Relaxed structures: C20H18N4

In C20H18N4, every H atom was replaced by F, Cl or Br. Each began in the structure of C20H18N4, and the atoms and the lattice relaxed within its symmetry.

C20H18N4 (P-1), relaxed in rVV10 (our DFT code):
{"group": "P-1", "cell": {"a": 5.815, "b": 8.065, "c": 8.712, "alpha": 93.85, "beta": 90.44, "gamma": 106.39}, "sites": [["C", "2i", 0.0307, 0.1492, 0.9214], ["C", "2i", 0.1017, 0.01, 0.1478], ["C", "2i", 0.137, 0.1618, 0.0688], ["C", "2i", 0.1655, 0.2604, 0.5333], ["C", "2i", 0.2332, 0.42, 0.6197], ["C", "2i", 0.3659, 0.749, 0.8134], ["C", "2i", 0.4253, 0.6581, 0.2875], ["C", "2i", 0.4445, 0.4645, 0.7114], ["C", "2i", 0.4675, 0.3641, 0.1999], ["C", "2i", 0.4939, 0.187, 0.6218], ["H", "2i", 0.0016, 0.2229, 0.4614], ["H", "2i", 0.0559, 0.2666, 0.8611], ["H", "2i", 0.1217, 0.5077, 0.6145], ["H", "2i", 0.1735, 0.0194, 0.2651], ["H", "2i", 0.1844, 0.6719, 0.8398], ["H", "2i", 0.2623, 0.6302, 0.2165], ["H", "2i", 0.3517, 0.8074, 0.7043], ["H", "2i", 0.4046, 0.9083, 0.382], ["H", "2i", 0.4288, 0.8546, 0.903], ["N", "2i", 0.2541, 0.3262, 0.1389], ["N", "2i", 0.2926, 0.1447, 0.5317]]}

C20H18N4 (P-1), relaxed in BEEF-vdW (VASP):
{"group": "P-1", "cell": {"a": 6.074, "b": 8.291, "c": 9.14, "alpha": 95.03, "beta": 92.16, "gamma": 106.91}, "sites": [["C", "2i", 0.0331, 0.1444, 0.9264], ["C", "2i", 0.0978, 0.012, 0.1427], ["C", "2i", 0.1352, 0.159, 0.0693], ["C", "2i", 0.1802, 0.2641, 0.5431], ["C", "2i", 0.247, 0.4215, 0.6271], ["C", "2i", 0.3788, 0.7466, 0.8191], ["C", "2i", 0.4232, 0.6496, 0.2809], ["C", "2i", 0.4521, 0.4687, 0.7173], ["C", "2i", 0.4601, 0.3616, 0.1961], ["C", "2i", 0.4965, 0.1972, 0.6309], ["H", "2i", 0.0219, 0.2259, 0.4725], ["H", "2i", 0.0599, 0.2572, 0.8698], ["H", "2i", 0.1404, 0.5052, 0.6199], ["H", "2i", 0.1677, 0.022, 0.255], ["H", "2i", 0.2079, 0.6705, 0.8442], ["H", "2i", 0.2654, 0.6204, 0.2116], ["H", "2i", 0.3581, 0.8011, 0.7165], ["H", "2i", 0.4069, 0.8942, 0.3709], ["H", "2i", 0.444, 0.8504, 0.9059], ["N", "2i", 0.2514, 0.3205, 0.1392], ["N", "2i", 0.3015, 0.1525, 0.5425]]}

C20H18N4 (P-1), relaxed in r2SCAN+D3(BJ) (our DFT code):
{"group": "P-1", "cell": {"a": 5.808, "b": 8.071, "c": 8.71, "alpha": 85.43, "beta": 89.82, "gamma": 73.41}, "sites": [["C", "2i", 0.0333, 0.8518, 0.9224], ["C", "2i", 0.0985, 0.9894, 0.1471], ["C", "2i", 0.1362, 0.8388, 0.0693], ["C", "2i", 0.1691, 0.7375, 0.5349], ["C", "2i", 0.2367, 0.5781, 0.6211], ["C", "2i", 0.3706, 0.2494, 0.8139], ["C", "2i", 0.4242, 0.3446, 0.2882], ["C", "2i", 0.447, 0.5334, 0.7115], ["C", "2i", 0.4645, 0.6378, 0.1998], ["C", "2i", 0.4944, 0.8102, 0.6214], ["H", "2i", 0.0065, 0.7752, 0.4636], ["H", "2i", 0.0607, 0.7353, 0.863], ["H", "2i", 0.1267, 0.4906, 0.6165], ["H", "2i", 0.1689, 0.9795, 0.2637], ["H", "2i", 0.1898, 0.3259, 0.8405], ["H", "2i", 0.2621, 0.3729, 0.2182], ["H", "2i", 0.3574, 0.1926, 0.7056], ["H", "2i", 0.4055, 0.0947, 0.3829], ["H", "2i", 0.4332, 0.1438, 0.9031], ["N", "2i", 0.2528, 0.6753, 0.1398], ["N", "2i", 0.2945, 0.8524, 0.533]]}

C20H18N4 (P-1), relaxed in LDA (SIESTA):
{"group": "P-1", "cell": {"a": 5.555, "b": 7.946, "c": 8.396, "alpha": 85.81, "beta": 89.4, "gamma": 75.85}, "sites": [["C", "2i", 0.0405, 0.854, 0.9096], ["C", "2i", 0.0961, 0.9845, 0.157], ["C", "2i", 0.1408, 0.8363, 0.066], ["C", "2i", 0.1564, 0.7364, 0.525], ["C", "2i", 0.2229, 0.5741, 0.6136], ["C", "2i", 0.3596, 0.2397, 0.8032], ["C", "2i", 0.4219, 0.3388, 0.2884], ["C", "2i", 0.4412, 0.5333, 0.7081], ["C", "2i", 0.472, 0.639, 0.2027], ["C", "2i", 0.4966, 0.8188, 0.6185], ["H", "2i", 0.0154, 0.2273, 0.5525], ["H", "2i", 0.0758, 0.7368, 0.8385], ["H", "2i", 0.104, 0.4792, 0.6085], ["H", "2i", 0.1618, 0.3129, 0.8236], ["H", "2i", 0.1634, 0.9692, 0.2845], ["H", "2i", 0.2508, 0.3658, 0.2118], ["H", "2i", 0.363, 0.1767, 0.6865], ["H", "2i", 0.3939, 0.0788, 0.3862], ["H", "2i", 0.4182, 0.1321, 0.9], ["N", "2i", 0.2547, 0.6705, 0.134], ["N", "2i", 0.2901, 0.8567, 0.5251]]}

C20F18N4 (P-1), relaxed in BEEF-vdW (VASP):
{"group": "P-1", "cell": {"a": 6.426, "b": 8.961, "c": 9.986, "alpha": 99.01, "beta": 94.01, "gamma": 110.06}, "sites": [["C", "2i", 0.0078, 0.1445, 0.0869], ["C", "2i", 0.0316, 0.4837, 0.7098], ["C", "2i", 0.0768, 0.0059, 0.8741], ["C", "2i", 0.0843, 0.1463, 0.9593], ["C", "2i", 0.0927, 0.2776, 0.5469], ["C", "2i", 0.1037, 0.6458, 0.801], ["C", "2i", 0.1662, 0.4358, 0.6205], ["C", "2i", 0.1779, 0.6349, 0.2866], ["C", "2i", 0.234, 0.7891, 0.3661], ["C", "2i", 0.3508, 0.7229, 0.8699], ["F", "2i", 0.152, 0.0152, 0.7511], ["F", "2i", 0.1654, 0.2897, 0.9163], ["F", "2i", 0.2273, 0.2328, 0.4645], ["F", "2i", 0.3224, 0.606, 0.2037], ["F", "2i", 0.3646, 0.5434, 0.6021], ["F", "2i", 0.3666, 0.8066, 0.9992], ["F", "2i", 0.4327, 0.9027, 0.3589], ["F", "2i", 0.4419, 0.6088, 0.881], ["F", "2i", 0.4771, 0.8297, 0.7975], ["N", "2i", 0.0426, 0.2906, 0.1762], ["N", "2i", 0.1027, 0.8313, 0.4469]]}

C20F18N4 (P-1), relaxed in r2SCAN+D3(BJ) (VASP):
{"group": "P-1", "cell": {"a": 6.383, "b": 8.983, "c": 9.097, "alpha": 97.21, "beta": 97.23, "gamma": 107.46}, "sites": [["C", "2i", 0.0066, 0.1503, 0.0769], ["C", "2i", 0.0321, 0.4813, 0.7137], ["C", "2i", 0.0851, 0.27, 0.5467], ["C", "2i", 0.0944, 0.9906, 0.8728], ["C", "2i", 0.1009, 0.1357, 0.9475], ["C", "2i", 0.1068, 0.6433, 0.8025], ["C", "2i", 0.1577, 0.4269, 0.6172], ["C", "2i", 0.1692, 0.6308, 0.2737], ["C", "2i", 0.2264, 0.7844, 0.3521], ["C", "2i", 0.3597, 0.7223, 0.8568], ["F", "2i", 0.1849, 0.985, 0.748], ["F", "2i", 0.1971, 0.2665, 0.8917], ["F", "2i", 0.2125, 0.2206, 0.4586], ["F", "2i", 0.3042, 0.597, 0.1832], ["F", "2i", 0.3465, 0.5256, 0.5885], ["F", "2i", 0.3989, 0.824, 0.9879], ["F", "2i", 0.4175, 0.8901, 0.3377], ["F", "2i", 0.4542, 0.6108, 0.8835], ["F", "2i", 0.4646, 0.805, 0.7589], ["N", "2i", 0.0402, 0.2989, 0.1573], ["N", "2i", 0.1023, 0.8328, 0.4384]]}
